Relaxed structures: LiAlSi

One point defect at a time was put into LiAlSi: Al vacancy; Si-on-Al antisite. The perfect cell has 48 atoms. Its lattice was held, and the atoms relaxed.

LiAlSi (F-43m), relaxed in r2SCAN+rVV10 (our DFT code):
{"group": "F-43m", "cell": {"a": 5.909}, "sites": [["Al", "4b", 0, 0, 0.5], ["Li", "4a", 0, 0, 0], ["Si", "4c", 0.25, 0.25, 0.25]]}

LiAlSi (F-43m), relaxed in SCAN+rVV10 (VASP):
{"group": "F-43m", "cell": {"a": 5.891}, "sites": [["Al", "4b", 0, 0, 0.5], ["Li", "4a", 0, 0, 0], ["Si", "4c", 0.25, 0.25, 0.25]]}

A neutral Al vacancy in LiAlSi (F-43m), 48-atom cell, relaxed in r2SCAN (our DFT code):
{"group": "I-43m", "cell": {"a": 11.835}, "sites": [["Al", "6b", 0, 0, 0.5], ["Al", "24g", 0.004, 0.2516, 0.2516], ["Li", "8c", 0.2407, 0.2407, 0.7593], ["Li", "12d", 0, 0.25, 0.5], ["Li", "12e", 0, 0, 0.2253], ["Si", "8c", 0.1372, 0.1372, 0.1372], ["Si", "24g", 0.1217, 0.1217, 0.6266]]}

A neutral Al vacancy in LiAlSi (F-43m), 48-atom cell, relaxed in PBEsol (our DFT code):
{"group": "I-43m", "cell": {"a": 11.794}, "sites": [["Al", "6b", 0, 0, 0.5], ["Al", "24g", 0.004, 0.2519, 0.2519], ["Li", "8c", 0.2407, 0.2407, 0.7593], ["Li", "12d", 0, 0.25, 0.5], ["Li", "12e", 0, 0, 0.2251], ["Si", "8c", 0.1369, 0.1369, 0.1369], ["Si", "24g", 0.1215, 0.1215, 0.6268]]}

A neutral Al vacancy in LiAlSi (F-43m), 48-atom cell, relaxed in r2SCAN+rVV10 (our DFT code):
{"group": "I-43m", "cell": {"a": 11.819}, "sites": [["Al", "6b", 0, 0, 0.5], ["Al", "24g", 0.0039, 0.2516, 0.2516], ["Li", "8c", 0.2409, 0.2409, 0.7591], ["Li", "12d", 0, 0.25, 0.5], ["Li", "12e", 0, 0, 0.2255], ["Si", "8c", 0.1369, 0.1369, 0.1369], ["Si", "24g", 0.1217, 0.1217, 0.6266]]}

A neutral Si-on-Al antisite in LiAlSi (F-43m), 48-atom cell, relaxed in r2SCAN (our DFT code):
{"group": "I-43m", "cell": {"a": 11.835}, "sites": [["Al", "6b", 0, 0, 0.5], ["Al", "24g", 0.0019, 0.2493, 0.7507], ["Li", "8c", 0.2491, 0.2491, 0.2491], ["Li", "12d", 0, 0.25, 0.5], ["Li", "12e", 0, 0, 0.2537], ["Si", "2a", 0, 0, 0], ["Si", "8c", 0.1213, 0.1213, 0.1213], ["Si", "24g", 0.1245, 0.3739, 0.3739]]}

A neutral Si-on-Al antisite in LiAlSi (F-43m), 48-atom cell, relaxed in PBEsol (our DFT code):
{"group": "I-43m", "cell": {"a": 11.794}, "sites": [["Al", "6b", 0, 0, 0.5], ["Al", "24g", 0.002, 0.2492, 0.7508], ["Li", "8c", 0.2488, 0.2488, 0.2488], ["Li", "12d", 0, 0.25, 0.5], ["Li", "12e", 0, 0, 0.2538], ["Si", "2a", 0, 0, 0], ["Si", "8c", 0.121, 0.121, 0.121], ["Si", "24g", 0.1245, 0.3738, 0.3738]]}

A neutral Si-on-Al antisite in LiAlSi (F-43m), 48-atom cell, relaxed in r2SCAN+rVV10 (our DFT code):
{"group": "I-43m", "cell": {"a": 11.819}, "sites": [["Al", "6b", 0, 0, 0.5], ["Al", "24g", 0.002, 0.2493, 0.7507], ["Li", "8c", 0.249, 0.249, 0.249], ["Li", "12d", 0, 0.25, 0.5], ["Li", "12e", 0, 0, 0.2537], ["Si", "2a", 0, 0, 0], ["Si", "8c", 0.1212, 0.1212, 0.1212], ["Si", "24g", 0.1245, 0.3739, 0.3739]]}
